Relaxed structures: Ta2MnSe4

One point defect at a time was put into Ta2MnSe4: Mn vacancy; Se vacancy (4-fold site); Ta vacancy. The perfect cell has 28 atoms. Its lattice was held, and the atoms relaxed.

A neutral Mn vacancy in Ta2MnSe4 (P-1), 28-atom cell, spin-polarized, relaxed in PBEsol:
{"group": "P-1", "cell": {"a": 7.145, "b": 8.591, "c": 8.722, "alpha": 92.06, "beta": 92.77, "gamma": 91.06}, "sites": [["Mn", "1h", 0.5, 0.5, 0.5], ["Mn", "2i", 0.2449, 0.2427, 0.2413], ["Se", "2i", 0.0023, 0.6974, 0.9747], ["Se", "2i", 0.0083, 0.7657, 0.5635], ["Se", "2i", 0.239, 0.486, 0.6872], ["Se", "2i", 0.2502, 0.0175, 0.8132], ["Se", "2i", 0.2508, 0.5545, 0.2772], ["Se", "2i", 0.2522, 0.9406, 0.2239], ["Se", "2i", 0.4898, 0.7344, 0.9424], ["Se", "2i", 0.4993, 0.1955, 0.4673], ["Ta", "2i", 0.0403, 0.239, 0.7316], ["Ta", "2i", 0.2072, 0.0099, 0.5187], ["Ta", "2i", 0.2871, 0.4866, 0.9797], ["Ta", "2i", 0.4521, 0.2577, 0.7637]]}

A neutral Se vacancy (4-fold site) in Ta2MnSe4 (P-1), 28-atom cell, spin-polarized, relaxed in PBEsol:
27
Lattice="-2.7023 3.4244 5.6584 -6.8961 -5.1227 0.0066 4.2116 -5.1375 5.6523" pbc="T T T"
Se -1.999 -1.703 0.178
Ta -4.231 -5.109 1.781
Ta -4.259 -1.664 1.801
Se -6.707 -5.139 2.538
Se 0.181 -3.502 2.547
Se -2.896 -3.391 3.147
Se -2.878 0.027 3.134
Ta -5.319 -6.864 3.867
Ta -5.37 -3.387 3.864
Se -0.679 -8.515 5.486
Se -0.721 -5.146 5.478
Se -7.588 -3.41 5.512
Se -0.695 -1.733 5.5
Mn -2.729 -6.858 5.646
Mn -2.653 -3.416 5.723
Mn -9.584 -1.701 5.66
Mn -2.686 0.019 5.669
Se -4.692 -5.11 5.807
Se 2.216 -3.45 5.788
Se -4.675 -1.705 5.818
Ta -0.048 -0.028 7.435
Ta -0.105 -3.441 7.454
Se -2.527 -6.759 8.193
Se -5.526 -3.415 8.735
Se 1.322 -1.735 8.764
Ta -1.13 -5.091 9.544
Ta -1.131 -1.754 9.536

A neutral Ta vacancy in Ta2MnSe4 (P-1), 28-atom cell, spin-polarized, relaxed in PBEsol:
27
Lattice="-2.7023 3.4244 5.6584 -6.8961 -5.1227 0.0066 4.2116 -5.1375 5.6523" pbc="T T T"
Ta -4.258 -5.109 1.761
Ta -4.254 -1.821 1.771
Se -6.726 -5.151 2.497
Se 0.199 -3.376 2.488
Se -3.057 0.052 3.059
Se -2.89 -3.446 3.178
Ta -5.344 -6.823 3.933
Ta -5.376 -3.464 3.892
Se -7.64 -3.401 5.464
Se -0.712 -1.675 5.513
Mn -2.617 -0.079 5.52
Mn -2.613 -6.766 5.621
Se -0.697 -5.132 5.573
Mn -2.521 -3.424 5.773
Se -4.737 1.697 5.771
Se -4.657 -5.1 5.857
Se 2.297 -3.369 5.869
Se -4.69 -1.746 5.854
Ta -0.027 0.103 7.434
Se -2.533 -6.898 8.169
Se -2.269 -3.41 8.28
Se 1.114 -1.78 8.711
Se -5.555 -3.368 8.789
Ta -1.157 -5.297 9.57
Ta -1.177 -1.505 9.644
Se -3.456 -5.167 11.11
Mn 1.474 -1.697 11.217
